Relaxed structures: TiMoSe2Te2

One point defect at a time was put into TiMoSe2Te2: Te vacancy (next to 3 Ti); Se-on-Te antisite (next to 3 Mo). The perfect cell has 24 atoms. Its lattice was held, and the atoms relaxed.

A neutral Te vacancy (next to 3 Ti) in TiMoSe2Te2 (P3m1), 24-atom cell, relaxed in r2SCAN+D3(BJ):
{"group": "P3m1", "cell": {"a": 7.017, "c": 13.42}, "sites": [["Mo", "1a", 0, 0, 0.7355], ["Mo", "3d", 0.0004, 0.5002, 0.7364], ["Se", "1a", 0, 0, 0.3086], ["Se", "1c", "2/3", "1/3", 0.6198], ["Se", "3d", 0.1667, 0.3335, 0.619], ["Se", "3d", 0.5051, 0.0103, 0.3925], ["Te", "1c", "2/3", "1/3", 0.8714], ["Te", "3d", 0.1661, 0.3321, 0.8716], ["Te", "3d", 0.5001, 0.0002, 0.1283], ["Ti", "1c", "2/3", "1/3", 0.2698], ["Ti", "3d", 0.195, 0.39, 0.2763]]}

A neutral Te vacancy (next to 3 Ti) in TiMoSe2Te2 (P3m1), 24-atom cell, relaxed in PBE+D3(BJ):
{"group": "P3m1", "cell": {"a": 6.91, "c": 13.149}, "sites": [["Mo", "1a", 0, 0, 0.734], ["Mo", "3d", 0.0008, 0.5004, 0.7355], ["Se", "1a", 0, 0, 0.3343], ["Se", "1c", "2/3", "1/3", 0.6151], ["Se", "3d", 0.1669, 0.3339, 0.6137], ["Se", "3d", 0.5053, 0.0106, 0.3946], ["Te", "1c", "2/3", "1/3", 0.8755], ["Te", "3d", 0.0017, 0.5009, 0.122], ["Te", "3d", 0.1657, 0.3315, 0.8758], ["Ti", "1c", "2/3", "1/3", 0.2669], ["Ti", "3d", 0.1916, 0.3833, 0.2755]]}

A neutral Se-on-Te antisite (next to 3 Mo) in TiMoSe2Te2 (P3m1), 24-atom cell, relaxed in r2SCAN+D3(BJ):
{"group": "P3m1", "cell": {"a": 7.017, "c": 13.42}, "sites": [["Mo", "1a", 0, 0, 0.7344], ["Mo", "3d", 0.5031, 0.0062, 0.7349], ["Se", "1a", 0, 0, 0.382], ["Se", "1c", "2/3", "1/3", 0.6143], ["Se", "1c", "2/3", "1/3", 0.8544], ["Se", "3d", 0.0003, 0.5002, 0.3822], ["Se", "3d", 0.1673, 0.3346, 0.6184], ["Te", "1a", 0, 0, 0.1291], ["Te", "3d", 0.1667, 0.3334, 0.8701], ["Te", "3d", 0.5004, 0.0008, 0.1289], ["Ti", "1c", "2/3", "1/3", 0.2712], ["Ti", "3d", 0.1667, 0.3335, 0.2703]]}

A neutral Se-on-Te antisite (next to 3 Mo) in TiMoSe2Te2 (P3m1), 24-atom cell, relaxed in PBE+D3(BJ):
{"group": "P3m1", "cell": {"a": 6.91, "c": 13.149}, "sites": [["Mo", "1a", 0, 0, 0.735], ["Mo", "3d", 0.5029, 0.0058, 0.7357], ["Se", "1a", 0, 0, 0.3858], ["Se", "1c", "2/3", "1/3", 0.6113], ["Se", "1c", "2/3", "1/3", 0.86], ["Se", "3d", 0.0006, 0.5003, 0.3863], ["Se", "3d", 0.1673, 0.3347, 0.615], ["Te", "1a", 0, 0, 0.1224], ["Te", "3d", 0.1667, 0.3334, 0.8758], ["Te", "3d", 0.5007, 0.0014, 0.122], ["Ti", "1c", "2/3", "1/3", 0.2714], ["Ti", "3d", 0.1669, 0.3338, 0.2697]]}
